Computed properties of Zn3SiO2F6 (P-3m1)

This crystal was derived from Hg3SiS2F6 (P-3m1) by replacing Hg by Zn, then replacing S by O.

The geometry is from HSE06+D3 (VASP, 520 eV cutoff) under symmetry constraints. Values from r2SCAN+D3(BJ) (VASP), the machine-learned potential SevenNet-l3i5+D3(BJ) and SCAN+rVV10 (VASP) follow a separate relaxation.

Computing times, on virtual CPUs of a shared AMD EPYC server
Method | k-points | One run
HSE06+D3 (VASP) | 3×3×4 | 11 min on 16 CPUs
r2SCAN+D3(BJ) (VASP) | 4×4×6 | 5.3 min on 2 CPUs
SCAN+rVV10 (VASP) | 4×4×6 | 5 min on 8 CPUs
CAM-B3LYP (VASP) | 2×2×3 | 4.8 min on 2 CPUs
HSE06+BSE (VASP) | 4×4×6 | 11 min on 16 CPUs
SevenNet-l3i5+D3(BJ) | n/a | under 1 s on 1 CPU
One run is the wall time to compute the 12-atom cell from scratch, at fixed geometry with those k-points, plus any analysis of its bands, orbitals and charges, which differs between methods. Semilocal runs correct the energies, forces and stresses of HSE06+D3 (VASP) for a coarse k-mesh, and a single run's time leaves them out. The time of a method with +BSE in its name includes its semilocal bands and screening, but not the run whose gap it borrows.

An atom moved by 1.3 Å as the cell relaxed, so its bonds may not be those that it was built with. HSE06+D3 (VASP): In tests on layered crystals, this functional mostly had a layer's own lattice within 1%, but put the layers 2 to 3% too far apart. SCAN+rVV10 is the meta-GGA SCAN with nonlocal correlation for dispersion forces. SCAN+rVV10 typically makes a semiconductor's gap 0.8 eV too narrow. The HSE06+D3 k-mesh is coarse, which can put its gap about 0.05 eV off.

Property | HSE06+D3 | r2SCAN+D3(BJ) | SevenNet-l3i5+D3(BJ) | SCAN+rVV10
Band gap (eV) | 5.28 | 3.90 | n/a | 3.79
Formation energy (eV/atom) | n/a | −2.574 | −2.322 | −2.580
Volume per atom (Å³) | 12.49 | 12.05 | 13.03 | 11.94
Bulk modulus (GPa) | n/a | n/a | 46 | n/a
Harmonic-mean electron mass (m_e) | n/a | 0.497 | n/a | n/a

In HSE06+D3 the gap is direct; the valence edge is mainly O p and Zn d. CAM-B3LYP typically makes a semiconductor's gap 2.5 eV too wide. The hybrid CAM-B3LYP in the program VASP disagrees on the band gap, giving 8.48 eV. Excitons were added by the Bethe-Salpeter equation (HSE06+BSE, in VASP), on PBEsol bands moved rigidly to the gap of HSE06+D3. In tests, such excitons' binding energies lay up to 35% above those of published calculations. The ions are held still. In a polar crystal their screening weakens the real binding, at times severalfold if it is well under 1 eV. The equation's k-mesh and limited bands can put its refractive index 5% off, or 10% near the absorption edge. HSE06's gap is often 1 to 3 eV too narrow in a wide-gap crystal, and about 1 eV in a thin film, which puts the excitons too low by as much, and an index up to 15% too high. In HSE06+BSE, the lowest direct exciton's binding energy is 1.21 eV and the mean refractive index at 589 nm is 1.65. The binding energy counts from the smallest direct gap, and that exciton is dark or weak.

At 0 K, SevenNet-l3i5+D3(BJ) finds it unstable, with imaginary vibration at the zone centre (down to 47i cm⁻¹).

The crystal is trigonal (P-3m1). Its primitive cell in fractional coordinates:
a, b, c = 6.127, 6.127, 4.609 Å; α, β, γ = 90°, 90°, 120°
F 0.262 0.131 0.289
F 0.738 0.869 0.711
F 0.869 0.131 0.289
F 0.131 0.869 0.711
F 0.869 0.738 0.289
F 0.131 0.262 0.711
Si 0 0 0.5
O 0.6667 0.3333 0.891
O 0.3333 0.6667 0.109
Zn 0.5 0.5 0
Zn 0.5 0 0
Zn 0 0.5 0

Si has 6 F at 1.70 Å.